Relaxed structures: Hg2ZnTe3

In Hg2ZnTe3, every Zn atom was replaced by Be, Mg or Cd. Each began in the structure of Hg2ZnTe3, and the atoms and the lattice relaxed within its symmetry.

Hg2CdTe3 (Imm2), relaxed in PBE (ABINIT):
{"group": "Imm2", "cell": {"a": 4.712, "b": 14.106, "c": 6.631}, "sites": [["Cd", "2a", 0, 0, 0.0005], ["Hg", "4d", 0, 0.3334, 0.0001], ["Te", "2b", 0, 0.5, 0.7478], ["Te", "4d", 0, 0.1662, 0.7508]]}

Hg2CdTe3 (Imm2), held on the lattice of Hg2ZnTe3, relaxed in PBE (ABINIT):
{"group": "Imm2", "cell": {"a": 4.592, "b": 13.772, "c": 6.51}, "sites": [["Cd", "2a", 0, 0, 0.9994], ["Hg", "4d", 0, 0.3334, 0.0003], ["Te", "2b", 0, 0.5, 0.2521], ["Te", "4d", 0, 0.1661, 0.249]]}
